Relaxed structures: ZrSiO4

In ZrSiO4, every Zr atom was replaced by Ti or Pb. Each began in the structure of ZrSiO4, and the atoms and the lattice relaxed within its symmetry.

ZrSiO4 (F-43m), relaxed in WC (GPAW):
{"group": "F-43m", "cell": {"a": 8.245}, "sites": [["O", "16e", 0.1354, 0.1354, 0.6354], ["Si", "4d", 0.25, 0.25, 0.75], ["Zr", "4b", 0, 0, 0.5]]}

PbSiO4 (F-43m), unstable to distortion according to a learned potential, relaxed in PBE (Quantum ESPRESSO):
{"group": "F-43m", "cell": {"a": 8.413}, "sites": [["O", "16e", 0.1386, 0.1386, 0.6386], ["Pb", "4b", 0, 0, 0.5], ["Si", "4d", 0.25, 0.25, 0.75]]}

PbSiO4 (F-43m), unstable to distortion according to a learned potential, relaxed in r2SCAN (VASP):
{"group": "F-43m", "cell": {"a": 8.37}, "sites": [["O", "16e", 0.1389, 0.1389, 0.6389], ["Pb", "4b", 0, 0, 0.5], ["Si", "4d", 0.25, 0.25, 0.75]]}

TiSiO4 (F-43m), held on the lattice of ZrSiO4, relaxed in PBE (Quantum ESPRESSO):
{"group": "F-43m", "cell": {"a": 8.282}, "sites": [["O", "16e", 0.1318, 0.1318, 0.6318], ["Si", "4d", 0.25, 0.25, 0.75], ["Ti", "4b", 0, 0, 0.5]]}

TiSiO4 (F-43m), held on the lattice of ZrSiO4, relaxed in r2SCAN (VASP):
{"group": "F-43m", "cell": {"a": 8.246}, "sites": [["O", "16e", 0.1321, 0.1321, 0.6321], ["Si", "4d", 0.25, 0.25, 0.75], ["Ti", "4b", 0, 0, 0.5]]}
